Computed properties of InAl4As2P3 (P1)

InAl4As2P3 was modelled from GaAl4Sb5 (I-4; itself made from AlSb by substitution) by replacing Ga by In, then replacing Sb by As, then replacing 60% of the As by P in an ordered pattern.

Structure relaxed by HSE06 in our DFT code. Relaxed separately: r2SCAN (our DFT code) and the machine-learned potential PET-OMAD-S.

Computing times, on virtual CPUs of a shared Intel Xeon server
Method | k-points | One run
HSE06 (our DFT code) | 3×3×3 | 3 min on 1 CPU
r2SCAN (our DFT code) | 5×5×5 | 2.6 min on 2 CPUs
r2SCAN+D4 (VASP) | 5×5×5 | not given
DSH (VASP) | 3×3×3 | not given
PET-OMAD-S | n/a | under 1 s on 1 CPU
One run is the wall time to compute the 10-atom cell from scratch, at fixed geometry with those k-points, plus any analysis of its bands, orbitals and charges, which differs between methods. One run of DSH (VASP) leaves out the run for its permittivity. Semilocal runs correct the energies, forces and stresses of HSE06 (our DFT code) for a coarse k-mesh, and a single run's time leaves them out.

The hardness isn't simulated, but is estimated as 0.151 times the shear modulus, by Teter's empirical rule. In tests on known covalent crystals, that was typically within 20% of the measured hardness, and at times 50% off. It leaves out the hardening of real samples by alloying, dopants and other defects. The HSE06 k-mesh is coarse, which can put its gap about 0.05 eV off.

The crystal is triclinic (P1). Its primitive cell in POSCAR format:
InAl4As2P3
1.0
-4.4556 4.4583 2.824
4.4502 -4.4592 2.8169
4.4505 4.4541 -2.8255
Al In P As
4 1 3 2
Direct
0.9311 0.636 0.0973
0.5469 0.8477 0.8949
0.1564 0.0571 0.6977
0.3578 0.4502 0.3052
0.7592 0.2603 0.5056
0.5873 0.1913 0.8115
0.2259 0.4103 0.6038
0.8084 0.6233 0.3995
0.377 0.775 0.1862
0 0.9989 0.9983

Band gap (eV): HSE06 gives 2.24, r2SCAN gives 1.92
Volume per atom (Å³): HSE06 gives 22.37, r2SCAN gives 22.38, PET-OMAD-S gives 22.28
Bulk modulus (GPa): PET-OMAD-S gives 73
Vickers hardness estimate (GPa): PET-OMAD-S gives 5.5
Harmonic-mean hole mass (m_e): r2SCAN gives 0.30

In HSE06 the gap is indirect. MN15-L in the program VASP has no result, as it failed a test of convergence.

At 0 K, HSE06 finds no imaginary vibration at the zone centre.